Relaxed structures: Cd3Hg3S5Te

In Cd3Hg3S5Te, one Hg atom in 9 (site 3 of 3) was replaced by Al or Ga. All runs used one cell of 36 atoms, in which the atoms and the lattice relaxed.

Cd3Hg3S5Te (P3m1), relaxed in r2SCAN+D3(BJ)-ATM:
{"group": "P3m1", "cell": {"a": 4.231, "c": 20.785}, "sites": [["Cd", "1b", "1/3", "2/3", 0.3178], ["Cd", "1b", "1/3", "2/3", 0.8358], ["Cd", "1c", "2/3", "1/3", 0.6766], ["Hg", "1a", 0, 0, 0.5151], ["Hg", "1a", 0, 0, 0.9959], ["Hg", "1c", "2/3", "1/3", 0.1578], ["S", "1a", 0, 0, 0.8724], ["S", "1b", "1/3", "2/3", 0.1974], ["S", "1b", "1/3", "2/3", 0.7132], ["S", "1c", "2/3", "1/3", 0.035], ["S", "1c", "2/3", "1/3", 0.554], ["Te", "1a", 0, 0, 0.3792]]}

Cd3Hg3S5Te (P3m1), relaxed in HISS:
{"group": "P3m1", "cell": {"a": 4.227, "c": 20.68}, "sites": [["Cd", "1b", "1/3", "2/3", 0.1641], ["Cd", "1b", "1/3", "2/3", 0.6803], ["Cd", "1c", "2/3", "1/3", 0.3248], ["Hg", "1a", 0, 0, 0.0032], ["Hg", "1a", 0, 0, 0.488], ["Hg", "1c", "2/3", "1/3", 0.8409], ["S", "1a", 0, 0, 0.1263], ["S", "1b", "1/3", "2/3", 0.2865], ["S", "1b", "1/3", "2/3", 0.8027], ["S", "1c", "2/3", "1/3", 0.4469], ["S", "1c", "2/3", "1/3", 0.9644], ["Te", "1a", 0, 0, 0.622]]}

Al substituting for Hg (site 3 of 3) in Cd3Hg3S5Te (P3m1), 1 in 9, spin-polarized, relaxed in r2SCAN:
{"group": "P31m", "cell": {"a": 7.373, "c": 20.654}, "sites": [["Al", "1a", 0, 0, 0.8429], ["Cd", "1a", 0, 0, 0.3241], ["Cd", "2b", "1/3", "2/3", 0.324], ["Cd", "3c", 0, 0.3223, 0.6829], ["Cd", "3c", 0, 0.3356, 0.1631], ["Hg", "2b", "1/3", "2/3", 0.8415], ["Hg", "3c", 0, 0.6663, 0.0012], ["Hg", "3c", 0, 0.6663, 0.4853], ["S", "1a", 0, 0, 0.4479], ["S", "1a", 0, 0, 0.9534], ["S", "2b", "1/3", "2/3", 0.4473], ["S", "2b", "1/3", "2/3", 0.9651], ["S", "3c", 0, 0.2968, 0.8072], ["S", "3c", 0, 0.3335, 0.2864], ["S", "3c", 0, 0.6695, 0.1253], ["Te", "3c", 0, 0.6585, 0.6238]]}

Al substituting for Hg (site 3 of 3) in Cd3Hg3S5Te (P3m1), 1 in 9, spin-polarized, relaxed in PBEsol:
{"group": "P31m", "cell": {"a": 7.299, "c": 20.495}, "sites": [["Al", "1a", 0, 0, 0.8428], ["Cd", "1a", 0, 0, 0.3242], ["Cd", "2b", "1/3", "2/3", 0.324], ["Cd", "3c", 0, 0.321, 0.683], ["Cd", "3c", 0, 0.3355, 0.1633], ["Hg", "2b", "1/3", "2/3", 0.8417], ["Hg", "3c", 0, 0.6663, 0.4853], ["Hg", "3c", 0, 0.6664, 0.0014], ["S", "1a", 0, 0, 0.4479], ["S", "1a", 0, 0, 0.9544], ["S", "2b", "1/3", "2/3", 0.4473], ["S", "2b", "1/3", "2/3", 0.9651], ["S", "3c", 0, 0.3008, 0.8069], ["S", "3c", 0, 0.3335, 0.2864], ["S", "3c", 0, 0.6694, 0.1253], ["Te", "3c", 0, 0.6574, 0.6233]]}

Al substituting for Hg (site 3 of 3) in Cd3Hg3S5Te (P3m1), 1 in 9, spin-polarized, relaxed in r2SCAN+D3(BJ)-ATM:
{"group": "P31m", "cell": {"a": 7.343, "c": 20.558}, "sites": [["Al", "1a", 0, 0, 0.8432], ["Cd", "1a", 0, 0, 0.3241], ["Cd", "2b", "1/3", "2/3", 0.3239], ["Cd", "3c", 0, 0.3224, 0.6831], ["Cd", "3c", 0, 0.3358, 0.163], ["Hg", "2b", "1/3", "2/3", 0.8411], ["Hg", "3c", 0, 0.6662, 0.0011], ["Hg", "3c", 0, 0.6663, 0.4852], ["S", "1a", 0, 0, 0.4479], ["S", "1a", 0, 0, 0.9538], ["S", "2b", "1/3", "2/3", 0.4473], ["S", "2b", "1/3", "2/3", 0.965], ["S", "3c", 0, 0.2971, 0.8075], ["S", "3c", 0, 0.3335, 0.2864], ["S", "3c", 0, 0.6696, 0.1254], ["Te", "3c", 0, 0.6585, 0.6237]]}

Ga substituting for Hg (site 3 of 3) in Cd3Hg3S5Te (P3m1), 1 in 9, spin-polarized, relaxed in r2SCAN:
{"group": "P31m", "cell": {"a": 7.378, "c": 20.657}, "sites": [["Cd", "1a", 0, 0, 0.3241], ["Cd", "2b", "1/3", "2/3", 0.324], ["Cd", "3c", 0, 0.3232, 0.6827], ["Cd", "3c", 0, 0.3355, 0.1632], ["Ga", "1a", 0, 0, 0.8429], ["Hg", "2b", "1/3", "2/3", 0.8414], ["Hg", "3c", 0, 0.6657, 0.0013], ["Hg", "3c", 0, 0.6663, 0.4851], ["S", "1a", 0, 0, 0.4478], ["S", "1a", 0, 0, 0.9547], ["S", "2b", "1/3", "2/3", 0.4473], ["S", "2b", "1/3", "2/3", 0.9651], ["S", "3c", 0, 0.3012, 0.8071], ["S", "3c", 0, 0.3335, 0.2865], ["S", "3c", 0, 0.6693, 0.1256], ["Te", "3c", 0, 0.6592, 0.6236]]}

Ga substituting for Hg (site 3 of 3) in Cd3Hg3S5Te (P3m1), 1 in 9, spin-polarized, relaxed in PBEsol:
{"group": "P31m", "cell": {"a": 7.303, "c": 20.499}, "sites": [["Cd", "1a", 0, 0, 0.3242], ["Cd", "2b", "1/3", "2/3", 0.324], ["Cd", "3c", 0, 0.3224, 0.6828], ["Cd", "3c", 0, 0.3354, 0.1634], ["Ga", "1a", 0, 0, 0.8428], ["Hg", "2b", "1/3", "2/3", 0.8415], ["Hg", "3c", 0, 0.6661, 0.0015], ["Hg", "3c", 0, 0.6663, 0.4851], ["S", "1a", 0, 0, 0.4478], ["S", "1a", 0, 0, 0.9556], ["S", "2b", "1/3", "2/3", 0.4473], ["S", "2b", "1/3", "2/3", 0.965], ["S", "3c", 0, 0.3051, 0.8067], ["S", "3c", 0, 0.3335, 0.2865], ["S", "3c", 0, 0.6692, 0.1255], ["Te", "3c", 0, 0.6584, 0.6232]]}

Ga substituting for Hg (site 3 of 3) in Cd3Hg3S5Te (P3m1), 1 in 9, spin-polarized, relaxed in r2SCAN+D3(BJ)-ATM:
{"group": "P31m", "cell": {"a": 7.348, "c": 20.56}, "sites": [["Cd", "1a", 0, 0, 0.324], ["Cd", "2b", "1/3", "2/3", 0.3239], ["Cd", "3c", 0, 0.3233, 0.6829], ["Cd", "3c", 0, 0.3356, 0.1631], ["Ga", "1a", 0, 0, 0.8432], ["Hg", "2b", "1/3", "2/3", 0.841], ["Hg", "3c", 0, 0.6657, 0.0012], ["Hg", "3c", 0, 0.6663, 0.4851], ["S", "1a", 0, 0, 0.4479], ["S", "1a", 0, 0, 0.9551], ["S", "2b", "1/3", "2/3", 0.4473], ["S", "2b", "1/3", "2/3", 0.965], ["S", "3c", 0, 0.3014, 0.8073], ["S", "3c", 0, 0.3335, 0.2865], ["S", "3c", 0, 0.6694, 0.1256], ["Te", "3c", 0, 0.6592, 0.6236]]}
